Relaxed structures: TaNbO5

In TaNbO5, every Nb atom was replaced by V or Sb. Each began in the structure of TaNbO5, and the atoms and the lattice relaxed within its symmetry.

TaVO5 (Cm), relaxed in PBEsol (Quantum ESPRESSO):
{"group": "Cm", "cell": {"a": 12.379, "b": 3.736, "c": 3.899, "beta": 90.78}, "sites": [["O", "2a", 0.1422, 0, 0.5201], ["O", "2a", 0.191, 0.5, 0.0084], ["O", "2a", 0.3205, 0, 0.998], ["O", "2a", 0.3495, 0.5, 0.5072], ["O", "2a", 0.4921, 0.5, 0.0044], ["Ta", "2a", 0.1498, 0, 0.044], ["V", "2a", 0.3549, 0.5, 0.9179]]}

TaVO5 (Cm), held on the lattice of TaNbO5, relaxed in PBEsol (Quantum ESPRESSO):
{"group": "Cm", "cell": {"a": 12.94, "b": 3.835, "c": 3.903, "beta": 90.49}, "sites": [["O", "2a", 0.1401, 0, 0.5084], ["O", "2a", 0.1885, 0.5, 0.0073], ["O", "2a", 0.3157, 0, 0.0036], ["O", "2a", 0.3501, 0.5, 0.5222], ["O", "2a", 0.4908, 0.5, 0.0029], ["Ta", "2a", 0.1548, 0, 0.0213], ["V", "2a", 0.36, 0.5, 0.9342]]}
